Relaxed structures: NbW6Mo5

One point defect at a time was put into NbW6Mo5: Mo vacancy (site 1 of 3); W vacancy (next to 6 Mo and 2 Nb); H interstitial. The perfect cell has 24 atoms. Its lattice was held, and the atoms relaxed.

A neutral Mo vacancy (site 1 of 3) in NbW6Mo5 (Immm), 24-atom cell, relaxed in r2SCAN:
{"group": "C2/m", "cell": {"a": 7.763, "b": 13.469, "c": 7.763, "beta": 109.54}, "sites": [["Mo", "2c", 0, 0, 0.5], ["Mo", "4g", 0, 0.1671, 0], ["Mo", "4h", 0, 0.3325, 0.5], ["Mo", "8j", 0.2486, 0.3341, 0.2479], ["Nb", "4i", 0.2486, 0.5, 0.7509], ["W", "4i", 0.1256, 0.5, 0.3709], ["W", "4i", 0.1286, 0, 0.8747], ["W", "8j", 0.1228, 0.3331, 0.8778], ["W", "8j", 0.1246, 0.1679, 0.3757]]}

A neutral Mo vacancy (site 1 of 3) in NbW6Mo5 (Immm), 24-atom cell, relaxed in PBEsol:
{"group": "C2/m", "cell": {"a": 7.718, "b": 13.385, "c": 7.718, "beta": 109.48}, "sites": [["Mo", "2b", 0, 0.5, 0], ["Mo", "4g", 0, 0.1672, 0], ["Mo", "4h", 0, 0.3328, 0.5], ["Mo", "8j", 0.249, 0.1661, 0.7482], ["Nb", "4i", 0.2489, 0, 0.2508], ["W", "4i", 0.1254, 0, 0.8708], ["W", "4i", 0.1287, 0.5, 0.3748], ["W", "8j", 0.1228, 0.1667, 0.3776], ["W", "8j", 0.1247, 0.3321, 0.8758]]}

A neutral W vacancy (next to 6 Mo and 2 Nb) in NbW6Mo5 (Immm), 24-atom cell, relaxed in r2SCAN:
23
Lattice="4.4784 6.3415 0 -4.4784 6.3415 0 -2.2392 -3.1707 6.7345" pbc="T T T"
Mo -0.006 3.158 0
W 2.236 4.758 0
Nb -4.398 6.286 0
Nb -0.076 6.294 0
W -2.24 7.982 0
W 2.24 7.962 0
Mo 0.004 9.498 0
W 0.001 1.592 2.247
Mo -2.238 3.195 2.214
Mo 2.24 6.343 2.24
W 0 7.931 2.25
Mo 2.233 3.182 2.253
W -4.47 4.733 2.275
W -0.009 4.751 2.283
Mo -2.235 6.347 2.264
Mo -0.006 0.012 4.482
W -2.248 1.58 4.452
Mo -4.474 3.177 4.471
Mo 0 3.172 4.494
W -2.239 4.76 4.485
W 2.24 4.763 4.487
Mo 0.001 6.366 4.521
W -2.231 7.903 4.46

A neutral W vacancy (next to 6 Mo and 2 Nb) in NbW6Mo5 (Immm), 24-atom cell, relaxed in PBEsol:
23
Lattice="4.4555 6.3025 0 -4.4555 6.3025 0 -2.2278 -3.1512 6.6923" pbc="T T T"
Mo -0.008 3.143 0
W 2.225 4.728 0
Nb -4.379 6.25 0
Nb -0.073 6.257 0
W -2.228 7.931 0
W 2.227 7.905 0
Mo 0.007 9.444 0
W 0 1.582 2.23
Mo -2.227 3.174 2.198
Mo 2.222 3.162 2.239
Mo -2.224 6.307 2.246
Mo 2.229 6.303 2.229
W 0.001 7.882 2.236
W -4.447 4.705 2.258
W -0.008 4.724 2.267
W -2.236 1.573 4.426
Mo -4.452 3.156 4.446
W -2.219 7.856 4.434
Mo -0.006 0.011 4.454
Mo 0.001 3.152 4.464
W -2.227 4.73 4.456
W 2.228 4.733 4.463
Mo 0.001 6.326 4.494

A neutral H interstitial in NbW6Mo5 (Immm), 24-atom cell, relaxed in r2SCAN:
25
Lattice="4.4784 6.3415 0 -4.4784 6.3415 0 -2.2392 -3.1707 6.7345" pbc="T T T"
Mo 0.001 3.166 -0.001
W -2.228 4.745 -0.001
W 2.227 4.675 0.024
Nb -4.443 6.339 0.007
W 2.226 8.008 0.023
Mo 0.001 9.517 0.002
Mo -2.239 3.178 2.248
Mo -2.233 9.504 2.248
W 0.003 1.589 2.252
W -4.474 4.748 2.263
W 0.004 4.753 2.252
Mo -2.232 6.34 2.255
Mo 2.243 6.342 2.274
W 0.004 7.934 2.263
Mo -0.007 3.171 4.415
W -2.236 1.578 4.474
Mo -4.471 3.17 4.475
W -2.237 4.766 4.475
W 2.25 4.769 4.468
Mo -4.473 6.34 4.488
Mo 0.003 6.343 4.487
W -2.228 7.911 4.468
H 0.446 3.171 6.189
Nb -2.237 3.173 6.733
W -4.468 4.768 6.733

A neutral H interstitial in NbW6Mo5 (Immm), 24-atom cell, relaxed in PBEsol:
25
Lattice="4.4555 6.3025 0 -4.4555 6.3025 0 -2.2278 -3.1512 6.6923" pbc="T T T"
Mo 0 3.146 0
W 2.214 4.645 0.026
W -2.216 4.717 0
Nb -4.417 6.3 0.009
W -2.216 7.888 -0.001
W 2.213 7.96 0.025
Mo 0 9.459 0.003
W 0.002 1.577 2.236
Mo -2.228 3.16 2.236
W -4.452 4.719 2.248
W 0.004 4.726 2.235
Mo -2.221 6.301 2.242
W 0.003 7.885 2.247
Mo -2.223 9.445 2.236
Mo 2.231 6.304 2.26
W -2.226 1.569 4.448
Mo -4.449 3.151 4.447
Mo -0.009 3.152 4.384
W -2.226 4.737 4.449
W 2.238 4.739 4.442
W -2.217 7.864 4.443
Mo -4.451 6.301 4.46
Mo 0.003 6.304 4.459
H 0.455 3.151 6.142
Nb -2.225 3.153 6.691
